Relaxed structures: Ni8Te

Films of Ni8Te with (001) faces were cut to different thicknesses. Each has the bulk's composition, and bare surfaces. The in-plane lattice was held at the bulk's, and all atoms relaxed.

Ni8Te (I4/mmm), spin-polarized, relaxed in PBEsol (VASP):
{"group": "I4/mmm", "cell": {"a": 7.521, "c": 3.594}, "sites": [["Ni", "8h", 0.1725, 0.1725, 0.5], ["Ni", "8i", 0, 0.3402, 0], ["Te", "2a", 0, 0, 0]]}

The (001) surface of Ni8Te (I4/mmm), 3.6 Å film, spin-polarized, relaxed in r2SCAN (VASP):
18
Lattice="7.5735 0 0 0 7.5735 0 0 0 14.7972" pbc="T T F"
Te 3.787 3.787 5.982
Ni 3.787 1.196 6.551
Ni 1.196 3.787 6.551
Ni 6.378 3.787 6.551
Ni 3.787 6.378 6.551
Ni 1.217 1.217 6.716
Ni 6.357 1.217 6.716
Ni 1.217 6.357 6.716
Ni 6.357 6.357 6.716
Ni 2.57 2.57 8.081
Ni 5.003 2.57 8.081
Ni 2.57 5.003 8.081
Ni 5.003 5.003 8.081
Ni 2.591 0 8.246
Ni 4.982 0 8.246
Ni 0 2.591 8.246
Ni 0 4.982 8.246
Te 0 0 8.815

The (001) surface of Ni8Te (I4/mmm), 3.6 Å film, spin-polarized, relaxed in PBEsol (VASP):
18
Lattice="7.5213 0 0 0 7.5213 0 0 0 14.7972" pbc="T T F"
Te 3.761 3.761 6.142
Ni 3.761 1.191 6.559
Ni 1.191 3.761 6.559
Ni 6.33 3.761 6.559
Ni 3.761 6.33 6.559
Ni 1.228 1.228 6.675
Ni 6.293 1.228 6.675
Ni 1.228 6.293 6.675
Ni 6.293 6.293 6.675
Ni 2.533 2.533 8.123
Ni 4.989 2.533 8.123
Ni 2.533 4.989 8.123
Ni 4.989 4.989 8.123
Ni 2.57 0 8.239
Ni 4.952 0 8.239
Ni 0 2.57 8.239
Ni 0 4.952 8.239
Te 0 0 8.655

The (001) surface of Ni8Te (I4/mmm), 5.4 Å film, spin-polarized, relaxed in r2SCAN (VASP):
27
Lattice="7.5735 0 0 0 7.5735 0 0 0 16.5944" pbc="T T F"
Te 3.787 3.787 6.041
Ni 3.787 1.233 6.613
Ni 1.321 1.321 6.617
Ni 6.252 1.321 6.617
Ni 1.233 3.787 6.613
Ni 6.341 3.787 6.613
Ni 1.321 6.252 6.617
Ni 3.787 6.341 6.613
Ni 6.252 6.252 6.617
Te 0 0 8.297
Ni 2.598 0 8.297
Ni 4.975 0 8.297
Ni 2.539 2.539 8.297
Ni 5.035 2.539 8.297
Ni 0 2.598 8.297
Ni 0 4.975 8.297
Ni 2.539 5.035 8.297
Ni 5.035 5.035 8.297
Ni 3.787 1.233 9.981
Ni 1.321 1.321 9.977
Ni 6.252 1.321 9.977
Ni 1.233 3.787 9.981
Ni 6.341 3.787 9.981
Ni 1.321 6.252 9.977
Ni 3.787 6.341 9.981
Ni 6.252 6.252 9.977
Te 3.787 3.787 10.553

The (001) surface of Ni8Te (I4/mmm), 5.4 Å film, spin-polarized, relaxed in PBEsol (VASP):
27
Lattice="7.5213 0 0 0 7.5213 0 0 0 16.5944" pbc="T T F"
Te 3.761 3.761 6.162
Ni 3.761 1.22 6.607
Ni 1.307 1.307 6.614
Ni 6.215 1.307 6.614
Ni 1.22 3.761 6.607
Ni 6.301 3.761 6.607
Ni 1.307 6.215 6.614
Ni 6.215 6.215 6.614
Ni 3.761 6.301 6.607
Te 0 0 8.297
Ni 2.572 0 8.297
Ni 4.949 0 8.297
Ni 2.52 2.52 8.297
Ni 5.002 2.52 8.297
Ni 0 2.572 8.297
Ni 0 4.949 8.297
Ni 2.52 5.002 8.297
Ni 5.002 5.002 8.297
Ni 3.761 1.22 9.987
Ni 1.307 1.307 9.981
Ni 6.215 1.307 9.981
Ni 1.22 3.761 9.987
Ni 6.301 3.761 9.987
Ni 1.307 6.215 9.981
Ni 6.215 6.215 9.981
Ni 3.761 6.301 9.987
Te 3.761 3.761 10.432

The (001) surface of Ni8Te (I4/mmm), 7.2 Å film, spin-polarized, relaxed in r2SCAN (VASP):
36
Lattice="7.5735 0 0 0 7.5735 0 0 0 18.3916" pbc="T T F"
Te 3.787 3.787 6.062
Ni 3.787 1.234 6.627
Ni 1.317 1.317 6.567
Ni 6.256 1.317 6.567
Ni 1.234 3.787 6.627
Ni 6.34 3.787 6.627
Ni 1.317 6.256 6.567
Ni 3.787 6.34 6.627
Ni 6.256 6.256 6.567
Te 0 0 8.245
Ni 2.575 0 8.312
Ni 4.998 0 8.312
Ni 2.493 2.493 8.266
Ni 5.08 2.493 8.266
Ni 0 2.575 8.312
Ni 0 4.998 8.312
Ni 2.493 5.08 8.266
Ni 5.08 5.08 8.266
Ni 3.787 1.211 10.08
Ni 1.293 1.293 10.125
Ni 6.28 1.293 10.125
Ni 1.211 3.787 10.08
Te 3.787 3.787 10.147
Ni 6.362 3.787 10.08
Ni 1.293 6.28 10.125
Ni 6.28 6.28 10.125
Ni 3.787 6.362 10.08
Ni 2.553 0 11.764
Ni 5.02 0 11.764
Ni 2.47 2.47 11.824
Ni 5.104 2.47 11.824
Ni 0 2.553 11.764
Ni 0 5.02 11.764
Ni 2.47 5.104 11.824
Ni 5.104 5.104 11.824
Te 0 0 12.329

The (001) surface of Ni8Te (I4/mmm), 7.2 Å film, spin-polarized, relaxed in PBEsol (VASP):
36
Lattice="7.5213 0 0 0 7.5213 0 0 0 18.3916" pbc="T T F"
Te 3.761 3.761 6.171
Ni 3.761 1.218 6.626
Ni 1.304 1.304 6.578
Ni 6.217 1.304 6.578
Ni 1.218 3.761 6.626
Ni 6.303 3.761 6.626
Ni 1.304 6.217 6.578
Ni 6.217 6.217 6.578
Ni 3.761 6.303 6.626
Te 0 0 8.243
Ni 2.555 0 8.315
Ni 4.966 0 8.315
Ni 2.487 2.487 8.29
Ni 5.034 2.487 8.29
Ni 0 2.555 8.315
Ni 0 4.966 8.315
Ni 2.487 5.034 8.29
Ni 5.034 5.034 8.29
Ni 3.761 1.206 10.076
Ni 1.274 1.274 10.101
Ni 6.248 1.274 10.101
Ni 1.206 3.761 10.076
Te 3.761 3.761 10.148
Ni 6.316 3.761 10.076
Ni 1.274 6.248 10.101
Ni 6.248 6.248 10.101
Ni 3.761 6.316 10.076
Ni 2.543 0 11.766
Ni 4.978 0 11.766
Ni 0 2.543 11.766
Ni 2.457 2.457 11.813
Ni 5.065 2.457 11.813
Ni 0 4.978 11.766
Ni 2.457 5.065 11.813
Ni 5.065 5.065 11.813
Te 0 0 12.221
